Relaxed structures: Ba4P2O

Films of Ba4P2O with (110) faces were cut to different thicknesses. Each has the bulk's composition, and bare surfaces. The in-plane lattice was held at the bulk's, and all atoms relaxed.

Ba4P2O (Cmce), relaxed in HSE06:
{"group": "Cmce", "cell": {"a": 7.155, "b": 16.599, "c": 7.471}, "sites": [["Ba", "8e", 0.25, 0.0176, 0.75], ["Ba", "8f", 0, 0.1771, 0.0623], ["O", "4a", 0, 0, 0], ["P", "8f", 0, 0.135, 0.4785]]}

Ba4P2O (Cmce), relaxed in PBEsol:
{"group": "Cmce", "cell": {"a": 7.061, "b": 16.3, "c": 7.443}, "sites": [["Ba", "8e", 0.25, 0.0192, 0.75], ["Ba", "8f", 0, 0.1766, 0.0637], ["O", "4a", 0, 0, 0], ["P", "8f", 0, 0.1343, 0.4752]]}

The (110) surface of Ba4P2O (Cmce), 6.5 Å film, relaxed in HSE06:
14
Lattice="7.4707 0 0 0 9.0378 0 0 0 19.2294" pbc="T T F"
Ba 0.237 3.91 6.894
Ba 2.199 7.148 6.86
P 3.308 4.323 7.092
O 0.272 6.203 7.952
Ba 5.41 5.784 9.072
Ba 3.936 2.2 9.243
P 3.315 8.201 9.559
P 7.05 2.736 9.671
Ba 0.201 8.737 9.986
Ba 1.674 5.153 10.157
O 4.007 4.734 11.278
P 7.043 6.614 12.137
Ba 3.973 7.027 12.335
Ba 5.935 3.789 12.369

The (110) surface of Ba4P2O (Cmce), 6.5 Å film, relaxed in PBEsol:
14
Lattice="7.4434 0 0 0 8.8817 0 0 0 19.2294" pbc="T T F"
Ba 0.235 3.906 6.911
Ba 2.228 7.096 6.898
P 3.259 4.279 7.16
O 0.293 6.195 8.017
Ba 5.389 5.683 9.082
Ba 3.903 2.208 9.335
P 7.024 2.699 9.624
P 3.302 8.05 9.606
Ba 0.181 8.54 9.894
Ba 1.667 5.065 10.147
O 4.015 4.553 11.213
P 6.981 6.47 12.07
Ba 5.949 3.652 12.331
Ba 3.956 6.842 12.319

The (110) surface of Ba4P2O (Cmce), 6.5 Å film, relaxed in r2SCAN:
14
Lattice="7.4922 0 0 0 9.054 0 0 0 19.2294" pbc="T T F"
Ba 0.225 3.975 6.874
Ba 2.229 7.216 6.87
P 3.309 4.365 7.084
O 0.285 6.291 8.001
Ba 5.419 5.79 9.079
Ba 3.918 2.248 9.294
P 7.091 2.734 9.631
P 3.345 8.223 9.598
Ba 0.172 8.709 9.936
Ba 1.673 5.166 10.15
O 4.031 4.666 11.229
P 7.055 6.592 12.146
Ba 5.975 3.74 12.36
Ba 3.971 6.982 12.356

The (110) surface of Ba4P2O (Cmce), 9.7 Å film, relaxed in HSE06:
21
Lattice="7.4707 0 0 0 9.0378 0 0 0 22.4685" pbc="T T F"
Ba 2.297 7.021 6.716
Ba 0.264 3.813 7.142
P 3.244 4.166 7.218
O 0.217 6.271 7.945
Ba 5.252 5.403 9.136
P 3.713 8.085 9.218
Ba 6.907 8.59 9.361
Ba 3.316 2.068 9.824
P 0.1 2.58 10.064
Ba 1.687 5.647 10.084
O 3.735 4.755 11.234
Ba 5.784 3.863 12.385
P 7.371 6.929 12.405
Ba 4.155 7.442 12.645
Ba 0.563 0.92 13.108
P 3.757 1.424 13.251
Ba 2.219 4.106 13.332
O 7.253 3.238 14.523
P 4.226 5.343 15.25
Ba 7.207 5.697 15.327
Ba 5.174 2.488 15.752

The (110) surface of Ba4P2O (Cmce), 9.7 Å film, relaxed in PBEsol:
21
Lattice="7.4434 0 0 0 8.8817 0 0 0 22.4685" pbc="T T F"
Ba 2.283 6.947 6.771
Ba 0.252 3.757 7.188
P 3.203 4.117 7.295
O 0.218 6.191 7.979
Ba 5.24 5.302 9.163
P 3.7 7.94 9.267
Ba 6.865 8.437 9.39
Ba 3.295 2.051 9.852
P 0.132 2.543 10.074
Ba 1.672 5.568 10.109
O 3.722 4.673 11.234
Ba 5.772 3.777 12.36
P 7.312 6.802 12.394
Ba 4.148 7.294 12.616
Ba 0.578 0.908 13.078
P 3.743 1.405 13.202
Ba 2.204 4.043 13.305
O 7.225 3.154 14.49
P 4.24 5.228 15.174
Ba 7.191 5.589 15.28
Ba 5.161 2.398 15.697

The (110) surface of Ba4P2O (Cmce), 9.7 Å film, relaxed in r2SCAN:
21
Lattice="7.4922 0 0 0 9.054 0 0 0 22.4685" pbc="T T F"
Ba 2.301 7.047 6.701
Ba 0.254 3.818 7.125
P 3.254 4.179 7.206
O 0.214 6.286 7.94
Ba 5.275 5.414 9.128
P 3.72 8.101 9.219
Ba 6.937 8.598 9.359
Ba 3.338 2.081 9.828
P 0.103 2.586 10.06
Ba 1.688 5.656 10.082
O 3.746 4.763 11.234
Ba 5.804 3.871 12.387
P 7.389 6.941 12.408
Ba 4.154 7.445 12.641
Ba 0.556 0.929 13.109
P 3.772 1.426 13.25
Ba 2.217 4.113 13.34
O 7.278 3.241 14.528
P 4.238 5.347 15.263
Ba 7.238 5.709 15.343
Ba 5.191 2.48 15.768

The (110) surface of Ba4P2O (Cmce), 13.0 Å film, relaxed in HSE06:
28
Lattice="7.4707 0 0 0 9.0378 0 0 0 25.7075" pbc="T T F"
Ba 2.393 6.982 6.642
Ba 0.288 3.802 7.027
P 3.294 4.121 7.205
O 0.3 6.24 7.817
Ba 5.37 5.384 9.134
P 3.76 8.113 9.167
Ba 6.996 8.627 9.285
Ba 3.291 2.094 9.808
Ba 1.749 5.598 9.944
P 0.031 2.653 9.994
O 3.817 4.743 11.24
P 7.241 6.817 12.087
Ba 4.144 7.462 12.344
Ba 5.886 3.874 12.45
Ba 2.151 4.207 13.257
Ba 0.409 0.62 13.363
P 3.506 1.265 13.62
O 0.082 3.339 14.468
P 3.766 5.429 15.714
Ba 5.484 2.484 15.763
Ba 7.026 5.988 15.899
Ba 3.26 8.493 16.423
P 0.025 9.007 16.54
Ba 1.634 2.698 16.574
O 4.035 1.842 17.89
P 7.029 3.961 18.503
Ba 4.024 4.279 18.68
Ba 6.128 1.1 19.065

The (110) surface of Ba4P2O (Cmce), 13.0 Å film, relaxed in PBEsol:
28
Lattice="7.4434 0 0 0 8.8817 0 0 0 25.7075" pbc="T T F"
Ba 2.395 6.913 6.729
Ba 0.287 3.756 7.112
P 3.253 4.07 7.312
O 0.31 6.179 7.891
Ba 5.361 5.275 9.188
P 3.766 7.971 9.251
Ba 6.942 8.477 9.322
Ba 3.259 2.078 9.902
Ba 1.747 5.541 10.001
P 0.058 2.622 10.052
O 3.815 4.631 11.238
P 7.189 6.683 12.118
Ba 4.144 7.319 12.388
Ba 5.855 3.773 12.467
Ba 2.134 4.169 13.241
Ba 0.422 0.623 13.319
P 3.467 1.26 13.59
O 0.093 3.311 14.47
Ba 5.469 2.401 15.707
P 3.78 5.32 15.656
Ba 6.981 5.864 15.806
Ba 3.221 8.346 16.385
Ba 1.639 2.667 16.52
P 0.045 8.853 16.457
O 4.031 1.763 17.816
P 6.975 3.872 18.396
Ba 4.009 4.186 18.595
Ba 6.117 1.029 18.978

The (110) surface of Ba4P2O (Cmce), 13.0 Å film, relaxed in r2SCAN:
28
Lattice="7.4922 0 0 0 9.054 0 0 0 25.7075" pbc="T T F"
Ba 2.397 7.004 6.629
Ba 0.279 3.801 7.024
P 3.299 4.128 7.196
O 0.294 6.256 7.823
Ba 5.389 5.39 9.124
P 3.768 8.123 9.171
Ba 7.022 8.628 9.281
Ba 3.315 2.1 9.833
Ba 1.752 5.608 9.945
P 0.036 2.649 10.007
O 3.833 4.74 11.225
P 7.269 6.821 12.112
Ba 4.153 7.457 12.361
Ba 5.895 3.867 12.457
Ba 0.407 0.639 13.347
Ba 2.148 4.229 13.25
P 3.522 1.276 13.595
O 0.087 3.356 14.482
P 3.782 5.447 15.701
Ba 5.498 2.488 15.762
Ba 7.061 5.996 15.874
Ba 3.276 8.522 16.427
P 0.022 9.027 16.537
Ba 1.643 2.707 16.584
O 4.04 1.84 17.884
P 7.045 3.968 18.512
Ba 4.026 4.295 18.683
Ba 6.143 1.093 19.078

The (110) surface of Ba4P2O (Cmce), 16.2 Å film, relaxed in HSE06:
35
Lattice="7.4707 0 0 0 9.0378 0 0 0 28.9466" pbc="T T F"
Ba 2.342 7.201 6.624
Ba 0.233 4.019 6.873
P 3.25 4.33 6.994
O 0.26 6.4 7.806
Ba 5.306 5.454 9.063
P 3.718 8.183 9.202
Ba 3.238 2.243 9.445
Ba 6.942 8.733 9.356
P 7.469 2.787 9.813
Ba 1.673 5.703 9.894
O 3.722 4.463 10.955
P 7.187 6.872 12.147
Ba 5.713 3.737 12.375
Ba 4.043 7.558 12.402
Ba 2.081 3.967 12.976
Ba 0.42 0.627 13.693
P 3.583 1.264 13.846
O 0 3.327 14.473
P 3.888 5.39 15.101
Ba 7.051 6.027 15.254
Ba 5.39 2.687 15.97
Ba 3.428 8.133 16.544
Ba 1.758 2.917 16.572
P 0.284 8.82 16.8
O 3.748 2.191 17.992
Ba 5.797 0.951 19.052
P 0.002 3.867 19.134
Ba 4.233 4.411 19.502
Ba 0.528 6.959 19.591
P 3.753 7.509 19.744
Ba 2.165 1.2 19.884
O 7.211 0.254 21.141
P 4.221 2.324 21.953
Ba 7.237 2.635 22.074
Ba 5.128 8.491 22.323

The (110) surface of Ba4P2O (Cmce), 16.2 Å film, relaxed in PBEsol:
35
Lattice="7.4434 0 0 0 8.8817 0 0 0 28.9466" pbc="T T F"
Ba 2.339 7.112 6.718
Ba 0.232 3.952 6.983
P 3.214 4.266 7.141
O 0.269 6.318 7.889
Ba 5.307 5.353 9.139
P 3.723 8.044 9.28
Ba 6.894 8.589 9.412
Ba 3.198 2.209 9.578
P 0.023 2.756 9.904
Ba 1.673 5.644 9.971
O 3.717 4.426 11.018
P 7.127 6.744 12.184
Ba 5.688 3.655 12.419
Ba 4.042 7.412 12.431
Ba 2.057 3.951 13.004
Ba 0.444 0.623 13.663
P 3.55 1.265 13.818
O 0 3.27 14.473
P 3.893 5.275 15.128
Ba 6.999 5.916 15.283
Ba 5.386 2.588 15.942
Ba 1.755 2.884 16.527
Ba 3.402 8.009 16.516
P 0.317 8.677 16.762
O 3.726 2.113 17.929
Ba 5.77 0.895 18.975
P 7.421 3.783 19.042
Ba 4.246 4.33 19.369
Ba 0.55 6.832 19.535
P 3.72 7.377 19.666
Ba 2.136 1.186 19.807
O 7.175 0.221 21.058
P 4.229 2.274 21.805
Ba 7.211 2.587 21.964
Ba 5.105 8.309 22.229

The (110) surface of Ba4P2O (Cmce), 16.2 Å film, relaxed in r2SCAN:
35
Lattice="7.4922 0 0 0 9.054 0 0 0 28.9466" pbc="T T F"
Ba 2.352 7.2 6.598
Ba 0.225 4.002 6.874
P 3.259 4.316 7.003
O 0.258 6.402 7.798
Ba 5.332 5.449 9.061
P 3.731 8.187 9.186
Ba 6.964 8.729 9.33
Ba 3.253 2.233 9.493
P 0.004 2.776 9.835
Ba 1.682 5.715 9.891
O 3.74 4.5 10.97
P 7.21 6.875 12.152
Ba 5.736 3.74 12.389
Ba 4.057 7.55 12.394
Ba 2.083 4.004 12.983
Ba 0.421 0.635 13.653
P 3.599 1.273 13.799
O 0 3.333 14.473
P 3.893 5.393 15.148
Ba 7.071 6.031 15.294
Ba 5.41 2.662 15.964
Ba 1.756 2.926 16.558
Ba 3.435 8.17 16.552
P 0.282 8.846 16.794
O 3.752 2.166 17.977
Ba 5.81 0.951 19.056
P 7.488 3.89 19.112
Ba 4.239 4.433 19.454
Ba 0.528 6.991 19.617
P 3.761 7.533 19.761
Ba 2.16 1.217 19.885
O 7.234 0.264 21.148
P 4.233 2.35 21.943
Ba 7.268 2.664 22.073
Ba 5.14 8.521 22.348
